Relaxed structures: Fe

One point defect at a time was put into pure Fe: Fe vacancy; Fe interstitial; O interstitial. The perfect cell has 27 atoms. Its lattice was held, and the atoms relaxed.

A neutral O interstitial in Fe (Fm-3m), 27-atom cell, spin-polarized, relaxed in PBEsol (VASP) (doubtful):
{"group": "Fm-3m", "cell": {"a": 10.209}, "sites": [["Fe", "4b", 0, 0, 0.5], ["Fe", "24e", 0, 0, 0.1808], ["Fe", "32f", 0.1683, 0.1683, 0.1683], ["Fe", "48i", 0, 0.1688, 0.3312], ["O", "4a", 0, 0, 0]]}
